Relaxed structures: Ru2IrNi

Hydrostatic pressure was applied to Ru2IrNi. The atoms and the lattice relaxed at each pressure.

Ru2IrNi (P2/m), relaxed in PBEsol (VASP):
{"group": "P2/m", "cell": {"a": 4.517, "b": 2.654, "c": 4.563, "beta": 109.09}, "sites": [["Ir", "1a", 0, 0, 0], ["Ni", "1e", 0.5, 0.5, 0], ["Ru", "1f", 0, 0.5, 0.5], ["Ru", "1g", 0.5, 0, 0.5]]}

Ru2IrNi (P2/m), relaxed in PBE (GPAW):
{"group": "P2/m", "cell": {"a": 4.573, "b": 2.681, "c": 4.616, "beta": 109.18}, "sites": [["Ir", "1a", 0, 0, 0], ["Ni", "1e", 0.5, 0.5, 0], ["Ru", "1f", 0, 0.5, 0.5], ["Ru", "1g", 0.5, 0, 0.5]]}

Ru2IrNi (P2/m), relaxed in LAK (VASP):
{"group": "P2/m", "cell": {"a": 4.586, "b": 2.7, "c": 4.645, "beta": 109.08}, "sites": [["Ir", "1a", 0, 0, 0], ["Ni", "1e", 0.5, 0.5, 0], ["Ru", "1f", 0, 0.5, 0.5], ["Ru", "1g", 0.5, 0, 0.5]]}

Ru2IrNi (P2/m), relaxed in LDA (SIESTA):
{"group": "P2/m", "cell": {"a": 4.49, "b": 2.639, "c": 4.533, "beta": 109.1}, "sites": [["Ir", "1a", 0, 0, 0], ["Ni", "1e", 0.5, 0.5, 0], ["Ru", "1f", 0, 0.5, 0.5], ["Ru", "1g", 0.5, 0, 0.5]]}

Ru2IrNi (P2/m), at 5 GPa, relaxed in PBEsol (VASP):
{"group": "P2/m", "cell": {"a": 4.493, "b": 2.641, "c": 4.54, "beta": 109.07}, "sites": [["Ir", "1a", 0, 0, 0], ["Ni", "1e", 0.5, 0.5, 0], ["Ru", "1f", 0, 0.5, 0.5], ["Ru", "1g", 0.5, 0, 0.5]]}

Ru2IrNi (P2/m), at 5 GPa, relaxed in PBE (GPAW):
{"group": "P2/m", "cell": {"a": 4.546, "b": 2.667, "c": 4.59, "beta": 109.16}, "sites": [["Ir", "1a", 0, 0, 0], ["Ni", "1e", 0.5, 0.5, 0], ["Ru", "1f", 0, 0.5, 0.5], ["Ru", "1g", 0.5, 0, 0.5]]}

Ru2IrNi (P2/m), at 5 GPa, relaxed in LDA (SIESTA):
{"group": "P2/m", "cell": {"a": 4.469, "b": 2.627, "c": 4.512, "beta": 109.12}, "sites": [["Ir", "1a", 0, 0, 0], ["Ni", "1e", 0.5, 0.5, 0], ["Ru", "1f", 0, 0.5, 0.5], ["Ru", "1g", 0.5, 0, 0.5]]}

Ru2IrNi (P2/m), at 10 GPa, relaxed in PBEsol (VASP):
{"group": "P2/m", "cell": {"a": 4.472, "b": 2.629, "c": 4.519, "beta": 109.05}, "sites": [["Ir", "1a", 0, 0, 0], ["Ni", "1e", 0.5, 0.5, 0], ["Ru", "1f", 0, 0.5, 0.5], ["Ru", "1g", 0.5, 0, 0.5]]}

Ru2IrNi (P2/m), at 10 GPa, relaxed in PBE (GPAW):
{"group": "P2/m", "cell": {"a": 4.522, "b": 2.654, "c": 4.566, "beta": 109.14}, "sites": [["Ir", "1a", 0, 0, 0], ["Ni", "1e", 0.5, 0.5, 0], ["Ru", "1f", 0, 0.5, 0.5], ["Ru", "1g", 0.5, 0, 0.5]]}

Ru2IrNi (P2/m), at 10 GPa, relaxed in LDA (SIESTA):
{"group": "P2/m", "cell": {"a": 4.449, "b": 2.615, "c": 4.493, "beta": 109.08}, "sites": [["Ir", "1a", 0, 0, 0], ["Ni", "1e", 0.5, 0.5, 0], ["Ru", "1f", 0, 0.5, 0.5], ["Ru", "1g", 0.5, 0, 0.5]]}

Ru2IrNi (P2/m), at 20 GPa, relaxed in PBEsol (VASP):
{"group": "P2/m", "cell": {"a": 4.433, "b": 2.608, "c": 4.48, "beta": 109.03}, "sites": [["Ir", "1a", 0, 0, 0], ["Ni", "1e", 0.5, 0.5, 0], ["Ru", "1f", 0, 0.5, 0.5], ["Ru", "1g", 0.5, 0, 0.5]]}

Ru2IrNi (P2/m), at 20 GPa, relaxed in PBE (GPAW):
{"group": "P2/m", "cell": {"a": 4.478, "b": 2.63, "c": 4.522, "beta": 109.11}, "sites": [["Ir", "1a", 0, 0, 0], ["Ni", "1e", 0.5, 0.5, 0], ["Ru", "1f", 0, 0.5, 0.5], ["Ru", "1g", 0.5, 0, 0.5]]}

Ru2IrNi (P2/m), at 20 GPa, relaxed in LAK (VASP):
{"group": "P2/m", "cell": {"a": 4.487, "b": 2.643, "c": 4.544, "beta": 108.97}, "sites": [["Ir", "1a", 0, 0, 0], ["Ni", "1e", 0.5, 0.5, 0], ["Ru", "1f", 0, 0.5, 0.5], ["Ru", "1g", 0.5, 0, 0.5]]}

Ru2IrNi (P2/m), at 20 GPa, relaxed in LDA (SIESTA):
{"group": "P2/m", "cell": {"a": 4.413, "b": 2.596, "c": 4.455, "beta": 109.07}, "sites": [["Ir", "1a", 0, 0, 0], ["Ni", "1e", 0.5, 0.5, 0], ["Ru", "1f", 0, 0.5, 0.5], ["Ru", "1g", 0.5, 0, 0.5]]}
